Cubic GdAu2Ga from first principles

GdAu2Ga was modelled from GdAu2In (Fm-3m) by replacing In by Ga.

How was it computed?
The geometry is from PBEsol (our DFT code, 420 eV cutoff) under symmetry constraints. Values from the hybrid HSE06 (our DFT code) and optB86b-vdW+U (VASP; U = 6 eV on Gd f) follow a separate relaxation.

Computing times, on virtual CPUs of a shared AMD EPYC server
Method | k-points | One run
PBEsol (our DFT code) | 10×10×10 | 37 s on 1 CPU
optB86b-vdW+U (VASP) | 10×10×10 | not given
r2SCAN (VASP) | 10×10×10 | not given
HSE06 (our DFT code) | 8×8×8 | 71 s on 8 CPUs
One run is the wall time to compute the 4-atom cell from scratch, at fixed geometry with those k-points, plus any analysis of its bands, orbitals and charges, which differs between methods.

A machine-learned potential finds that this structure, once disturbed, distorts and gains at least 27 meV per atom. PBEsol: Without U the 4f levels lie too near the Fermi level. HSE06: An open 4f shell can settle in one of several states, which need not be the lowest. optB86b-vdW+U: An open 4f shell can settle in one of several states. The Fermi velocity is from interpolated bands, which at times puts it 10 to 20% too low. HSE06 tends to make a metal's bands too wide and its moments too large, so a GGA is often nearer to measurement. The density of states is a broadened average over interpolated bands, and can be 20% or more from the value at the Fermi level itself. Bulk GdAu2Ga was computed with parallel spins. At its relaxed geometry under PBEsol, the lower of two antiparallel starts ends within 15 meV per magnetic atom, so the true order is left open.

Where are the atoms?
The crystal is cubic (Fm-3m). Its primitive cell in fractional coordinates:
a, b, c = 4.802, 4.802, 4.802 Å; α, β, γ = 60°, 60°, 60°
Ga 0.5 0.5 0.5
Gd 0 0 0
Au 0.25 0.25 0.25
Au 0.75 0.75 0.75

What does the calculation predict?
Property | PBEsol | HSE06 | optB86b-vdW+U
Formation energy (eV/atom) | −0.651 | −0.626 | n/a
Spin moment per atom (μB) | 1.77 | 1.78 | 1.80
Volume per atom (Å³) | 19.58 | 20.28 | 20.21
Density of states at E_F (states/eV per atom) | 0.46 | 0.34 | 0.43
Highest phonon at Γ (cm⁻¹) | 128 | 126 | n/a
Mean Fermi velocity (10⁵ m/s) | 7.6 | n/a | 8.3

It has no band gap in PBEsol, and the states at the Fermi level are mainly Gd d and Ga p. It has none in HSE06 either.

What is known of its stability?
At 0 K, PBEsol finds it unstable against strain.